Relaxed structures: InGa3Al2Sb6

In InGa3Al2Sb6, every Sb atom was replaced by N, P or As. Each began in the structure of InGa3Al2Sb6, and the atoms and the lattice relaxed within its symmetry.

InGa3Al2Sb6 (P3m1), relaxed in revPBE+D3(BJ) (VASP):
{"group": "P3m1", "cell": {"a": 4.369, "c": 21.425}, "sites": [["Al", "1a", 0, 0, 0.8337], ["Al", "1c", "2/3", "1/3", 0.6697], ["Ga", "1b", "1/3", "2/3", 0.5061], ["Ga", "1b", "1/3", "2/3", 0.9974], ["Ga", "1c", "2/3", "1/3", 0.1608], ["In", "1a", 0, 0, 0.3317], ["Sb", "1a", 0, 0, 0.2008], ["Sb", "1a", 0, 0, 0.7098], ["Sb", "1b", "1/3", "2/3", 0.3832], ["Sb", "1b", "1/3", "2/3", 0.8736], ["Sb", "1c", "2/3", "1/3", 0.0373], ["Sb", "1c", "2/3", "1/3", 0.5459]]}

InGa3Al2N6 (P3m1), relaxed in PBEsol (Quantum ESPRESSO):
{"group": "P3m1", "cell": {"a": 3.204, "c": 15.819}, "sites": [["Al", "1a", 0, 0, 0.8307], ["Al", "1c", "2/3", "1/3", 0.673], ["Ga", "1b", "1/3", "2/3", 0.5123], ["Ga", "1b", "1/3", "2/3", 0.9917], ["Ga", "1c", "2/3", "1/3", 0.156], ["In", "1a", 0, 0, 0.333], ["N", "1a", 0, 0, 0.1965], ["N", "1a", 0, 0, 0.711], ["N", "1b", "1/3", "2/3", 0.3911], ["N", "1b", "1/3", "2/3", 0.868], ["N", "1c", "2/3", "1/3", 0.0329], ["N", "1c", "2/3", "1/3", 0.5538]]}

InGa3Al2N6 (P3m1), relaxed in revPBE+D3(BJ) (VASP):
{"group": "P3m1", "cell": {"a": 3.205, "c": 15.848}, "sites": [["Al", "1a", 0, 0, 0.8302], ["Al", "1c", "2/3", "1/3", 0.6737], ["Ga", "1b", "1/3", "2/3", 0.5136], ["Ga", "1b", "1/3", "2/3", 0.9907], ["Ga", "1c", "2/3", "1/3", 0.1552], ["In", "1a", 0, 0, 0.333], ["N", "1a", 0, 0, 0.196], ["N", "1a", 0, 0, 0.7111], ["N", "1b", "1/3", "2/3", 0.3924], ["N", "1b", "1/3", "2/3", 0.8669], ["N", "1c", "2/3", "1/3", 0.0321], ["N", "1c", "2/3", "1/3", 0.5552]]}

InGa3Al2P6 (P3m1), relaxed in PBEsol (Quantum ESPRESSO):
{"group": "P3m1", "cell": {"a": 3.902, "c": 19.153}, "sites": [["Al", "1a", 0, 0, 0.8336], ["Al", "1c", "2/3", "1/3", 0.6699], ["Ga", "1b", "1/3", "2/3", 0.5067], ["Ga", "1b", "1/3", "2/3", 0.9969], ["Ga", "1c", "2/3", "1/3", 0.1599], ["In", "1a", 0, 0, 0.332], ["P", "1a", 0, 0, 0.1997], ["P", "1a", 0, 0, 0.71], ["P", "1b", "1/3", "2/3", 0.3844], ["P", "1b", "1/3", "2/3", 0.8736], ["P", "1c", "2/3", "1/3", 0.0368], ["P", "1c", "2/3", "1/3", 0.5465]]}

InGa3Al2P6 (P3m1), relaxed in revPBE+D3(BJ) (VASP):
{"group": "P3m1", "cell": {"a": 3.88, "c": 19.068}, "sites": [["Al", "1a", 0, 0, 0.8332], ["Al", "1c", "2/3", "1/3", 0.6705], ["Ga", "1b", "1/3", "2/3", 0.5077], ["Ga", "1b", "1/3", "2/3", 0.9961], ["Ga", "1c", "2/3", "1/3", 0.1593], ["In", "1a", 0, 0, 0.3318], ["P", "1a", 0, 0, 0.1994], ["P", "1a", 0, 0, 0.71], ["P", "1b", "1/3", "2/3", 0.3854], ["P", "1b", "1/3", "2/3", 0.8727], ["P", "1c", "2/3", "1/3", 0.0362], ["P", "1c", "2/3", "1/3", 0.5476]]}

InGa3Al2As6 (P3m1), relaxed in PBEsol (Quantum ESPRESSO):
{"group": "P3m1", "cell": {"a": 4.058, "c": 19.901}, "sites": [["Al", "1a", 0, 0, 0.8336], ["Al", "1c", "2/3", "1/3", 0.6699], ["As", "1a", 0, 0, 0.2003], ["As", "1a", 0, 0, 0.7099], ["As", "1b", "1/3", "2/3", 0.3839], ["As", "1b", "1/3", "2/3", 0.8733], ["As", "1c", "2/3", "1/3", 0.037], ["As", "1c", "2/3", "1/3", 0.5464], ["Ga", "1b", "1/3", "2/3", 0.5064], ["Ga", "1b", "1/3", "2/3", 0.9969], ["Ga", "1c", "2/3", "1/3", 0.1603], ["In", "1a", 0, 0, 0.3322]]}

InGa3Al2As6 (P3m1), relaxed in revPBE+D3(BJ) (VASP):
{"group": "P3m1", "cell": {"a": 4.043, "c": 19.856}, "sites": [["Al", "1a", 0, 0, 0.8332], ["Al", "1c", "2/3", "1/3", 0.6707], ["As", "1a", 0, 0, 0.2], ["As", "1a", 0, 0, 0.71], ["As", "1b", "1/3", "2/3", 0.3849], ["As", "1b", "1/3", "2/3", 0.8723], ["As", "1c", "2/3", "1/3", 0.0362], ["As", "1c", "2/3", "1/3", 0.5477], ["Ga", "1b", "1/3", "2/3", 0.5075], ["Ga", "1b", "1/3", "2/3", 0.996], ["Ga", "1c", "2/3", "1/3", 0.1596], ["In", "1a", 0, 0, 0.332]]}
